Magnetic moments of HoNi6In6 (P6/mmm)

The starting structure is that of ErMn6Sn6 (P6/mmm), with Er replaced by Ho, Mn replaced by Ni, and Sn replaced by In.

VASP relaxed the atoms and the lattice in PBE, with PBE PAW potentials (Ni_pv, In_d, Ho_3), a 520 eV cutoff, Gaussian smearing of 0.1 eV and 6×6×3 k-points along the computed cell's own vectors. The spins are collinear and spin–orbit coupling is left out, so no moment has an orbital part. An atom's moment is the part within a sphere round it, so the atoms' moments needn't add up to the cell's.

Computing times, on virtual CPUs of a shared server
Method | k-points | Work | Runs | Total CPU time
PBE (VASP) | 6×6×3 | 1 cell of 13 atoms, relaxed | 5 | 5.7 h
A total includes any relaxation, mostly from another method's geometry, and further runs for band edges, spin states, other properties or references, whose cells and meshes can differ.

The 4f electrons of Ho are frozen in the core, as in Ho³⁺, so no computed moment includes theirs. By Hund's rules the free ion has 10 μB, from spin and orbit together, and a crystal's field can lower that. The PBE formation energy is against the pure elements, each relaxed by the same method, and has no fitted corrections. In a test on known compounds, such values lay typically 0.05 eV per atom from measured enthalpies, and over 0.18 in one case of ten. It doesn't show whether the crystal is stable against other compounds.

The crystal is hexagonal, P6/mmm (No. 191), with a = 5.322 Å, c = 8.902 Å. These and the sites are of the conventional cell, and the computed one has 13 atoms.

Element | Site | Position | Spin moment in PBE, without the 4f electrons of Ho (μB)
Ni | 6i | 0, 1/2, 0.2455 | 0.00
In | 2c | 1/3, 2/3, 0 | 0.00
In | 2d | 1/3, 2/3, 1/2 | 0.00
In | 2e | 0, 0, 0.3345 | 0.00
Ho | 1a | 0, 0, 0 | 0.00

Property | Method and value
Net spin moment of the 13-atom cell, without the 4f electrons of Ho | PBE gives 0.00 μB
Formation energy | PBE gives −0.209 eV/atom
Volume | PBE gives 16.79 Å³ per atom

In PBE the state given has no atom with a moment of 0.1 μB or more, and no gap or one of under 0.1 eV. Its spins started with sizes of 1.5 μB on Ni. The crystal was first relaxed from a start with parallel spins, and two other patterns of signs were then tried at that geometry. Both ended with much the same moments as the first. An order that wasn't tried may lie lower. The relaxation kept the symmetry of the atoms and their starting spins. Any distortions of under 0.02 Å were then averaged out.